Relaxed structures: SnGeSe4

In a sheet of SnGeSe4, a fraction x of the Se atoms was replaced by Te. Every composition used one cell of 12 atoms with 8 of these sites, and the atoms and the in-plane lattice relaxed.

A sheet of SnGeSe4, relaxed in r2SCAN (VASP):
12
Lattice="0 -7.4435 0 6.4615 3.7218 0 0 0 16.1746" pbc="T T F"
Se 5.291 -1.861 6.538
Se 5.291 1.861 6.538
Se 2.233 -3.722 6.575
Se 2.233 0 6.575
Sn 0 -3.722 8.087
Ge 3.231 -1.861 8.087
Sn 0 0 8.087
Ge 3.231 1.861 8.087
Se 1.171 -5.583 9.637
Se 4.229 -3.722 9.6
Se 1.171 -1.861 9.637
Se 4.229 0 9.6

A sheet of Sn2Ge2TeSe7, relaxed in r2SCAN (VASP):
12
Lattice="0 -7.5217 0 6.5191 3.7609 0 0 0 16.1912" pbc="T T F"
Te 5.353 1.88 6.315
Se 2.236 -3.759 6.611
Se 5.343 -1.88 6.586
Se 2.236 -0.002 6.611
Sn 0.008 -7.511 8.128
Ge 3.237 -5.641 8.091
Sn 0.008 -3.772 8.128
Ge 3.263 -1.88 8.118
Se 4.266 -3.761 9.616
Se 4.266 0 9.616
Se 1.194 -5.641 9.662
Se 1.187 -1.88 9.664

A sheet of Sn2Ge2TeSe7, relaxed in PBEsol (VASP):
12
Lattice="0 -7.3807 0 6.4862 3.6903 0 0 0 16.1912" pbc="T T F"
Te 5.313 1.845 6.291
Se 2.215 -3.692 6.591
Se 5.31 -1.845 6.553
Se 2.215 0.002 6.591
Sn 0.014 -7.371 8.148
Ge 3.219 -5.536 8.095
Sn 0.014 -3.7 8.148
Ge 3.246 -1.845 8.095
Se 4.237 -3.686 9.624
Se 4.237 -0.005 9.624
Se 1.201 -5.535 9.697
Se 1.209 -1.845 9.69

A sheet of Sn2Ge2Te5Se3, relaxed in r2SCAN (VASP):
12
Lattice="0 -7.7155 0 6.7778 3.8578 0 0 0 16.3276" pbc="T T F"
Te 5.546 -1.966 6.347
Te 5.546 1.966 6.347
Se 2.321 -3.858 6.652
Se 2.303 0 6.709
Sn 0.025 -3.858 8.084
Ge 3.378 -5.752 8.151
Ge 3.378 -1.963 8.151
Sn 0.01 0 8.173
Se 4.451 -3.858 9.606
Te 1.223 -5.754 9.946
Te 1.223 -1.961 9.946
Te 4.485 0 9.855

A sheet of Sn2Ge2Te5Se3, relaxed in PBEsol (VASP):
12
Lattice="0 -7.6618 0 6.6057 3.8309 0 0 0 16.3276" pbc="T T F"
Te 5.423 -1.995 6.333
Te 5.423 1.995 6.333
Se 2.263 -3.831 6.609
Se 2.252 0 6.697
Sn 0.002 -3.831 8.043
Ge 3.295 -5.693 8.124
Ge 3.295 -1.968 8.124
Sn 0.031 0 8.232
Se 4.319 -3.831 9.638
Te 4.331 0 9.885
Te 1.197 -5.667 9.974
Te 1.197 -1.995 9.974

A sheet of SnGeTe3Se, relaxed in r2SCAN (VASP):
12
Lattice="0 -7.8003 0 6.8178 3.9002 0 0 0 16.3617" pbc="T T F"
Te 5.587 -1.946 6.392
Te 2.323 0 6.448
Te 5.587 1.946 6.392
Se 2.338 -3.9 6.748
Sn 0 -3.9 8.181
Ge 3.409 -1.95 8.181
Sn 0 0 8.181
Ge 3.409 1.95 8.181
Se 4.48 0 9.614
Te 4.495 -3.9 9.914
Te 1.231 -5.846 9.969
Te 1.231 -1.954 9.969

A sheet of SnGeTe3Se, relaxed in PBEsol (VASP):
12
Lattice="0 -7.6906 0 6.6913 3.8453 0 0 0 16.3617" pbc="T T F"
Te 5.486 -1.921 6.371
Te 2.288 0 6.424
Te 5.486 1.921 6.371
Se 2.295 -3.845 6.726
Sn 0 -3.845 8.181
Ge 3.346 -1.923 8.181
Sn 0 0 8.181
Ge 3.346 1.923 8.181
Se 4.396 0 9.636
Te 4.403 -3.845 9.938
Te 1.205 -5.766 9.991
Te 1.205 -1.924 9.991

A sheet of SnGeTe4, relaxed in r2SCAN (VASP):
12
Lattice="0 -7.9227 0 6.9542 3.9613 0 0 0 16.4299" pbc="T T F"
Te 2.38 -3.961 6.512
Te 5.724 -1.981 6.455
Te 2.38 0 6.512
Te 5.724 1.981 6.455
Sn 0 -3.961 8.215
Ge 3.477 -1.981 8.215
Sn 0 0 8.215
Ge 3.477 1.981 8.215
Te 4.574 -3.961 9.918
Te 4.574 0 9.918
Te 1.23 -5.942 9.975
Te 1.23 -1.981 9.975

A sheet of SnGeTe4, relaxed in PBEsol (VASP):
12
Lattice="0 -7.8386 0 6.7909 3.9193 0 0 0 16.4299" pbc="T T F"
Te 5.577 -1.96 6.435
Te 5.577 1.96 6.435
Te 2.344 -3.919 6.494
Te 2.344 0 6.494
Sn 0 -3.919 8.215
Ge 3.395 -1.96 8.215
Sn 0 0 8.215
Ge 3.395 1.96 8.215
Te 4.447 -3.919 9.936
Te 4.447 0 9.936
Te 1.214 -5.879 9.995
Te 1.214 -1.96 9.995
